Relaxed structures: W2MoGeSi5

Films of W2MoGeSi5 with (010) faces were cut to different thicknesses. Each has the bulk's composition, and bare surfaces. Indices refer to the conventional cell of the ordered crystal (Fmm2). The in-plane lattice was held at the bulk's, and all atoms relaxed.

The (010) surface of W2MoGeSi5 (Fmm2), 6.8 Å film, relaxed in LDA (VASP):
9
Lattice="4.5304 -0.0001 0 -2.2629 3.9247 0 0 0 17.5857" pbc="T T F"
Si 4.491 0.023 6.503
Si 2.311 1.282 6.453
W -0.019 2.628 6.646
Mo 3.402 0.652 8.793
Ge 1.144 1.956 8.793
Si -1.114 3.261 8.793
W -0.019 2.628 10.939
Si 4.491 0.023 11.082
Si 2.311 1.282 11.133

The (010) surface of W2MoGeSi5 (Fmm2), 13.6 Å film, relaxed in LDA (VASP):
18
Lattice="4.5304 -0.0001 0 -2.2629 3.9247 0 0 0 24.3926" pbc="T T F"
Si 4.482 0.028 6.505
Si 2.314 1.28 6.451
W -0.019 2.628 6.624
Mo 3.403 0.651 8.831
Ge 1.139 1.959 8.77
Si -1.112 3.26 8.774
Si 4.52 0.006 11.049
Si 2.276 1.302 11.082
W -0.008 2.622 11.082
W 3.389 0.659 13.311
Si 1.124 1.968 13.343
Si -1.12 3.265 13.31
Si 2.285 1.297 15.618
Mo 0.006 2.614 15.561
Ge -2.257 3.921 15.623
W 3.377 0.666 17.768
Si 1.086 1.99 17.888
Si -1.082 3.243 17.942

The (010) surface of W2MoGeSi5 (Fmm2), 20.4 Å film, relaxed in LDA (VASP):
27
Lattice="4.5304 -0.0001 0 -2.2629 3.9247 0 0 0 31.1995" pbc="T T F"
Si 4.484 0.027 6.508
Si 2.313 1.281 6.452
W -0.019 2.628 6.629
Mo 3.403 0.651 8.837
Ge 1.14 1.959 8.769
Si -1.113 3.26 8.775
Si 4.52 0.006 11.047
Si 2.277 1.302 11.08
W -0.009 2.622 11.087
W 3.387 0.66 13.326
Si 1.119 1.971 13.336
Si -1.118 3.263 13.303
Si 2.281 1.3 15.6
Mo 0.008 2.613 15.6
Ge -2.256 3.921 15.6
W 3.387 0.66 17.873
Si 1.119 1.971 17.864
Si -1.118 3.263 17.897
Si 2.277 1.302 20.119
W -0.009 2.622 20.113
Si 4.52 0.006 20.153
Mo 3.403 0.651 22.363
Ge 1.14 1.959 22.431
Si -1.113 3.26 22.424
W -0.019 2.628 24.571
Si 4.484 0.027 24.692
Si 2.313 1.281 24.747
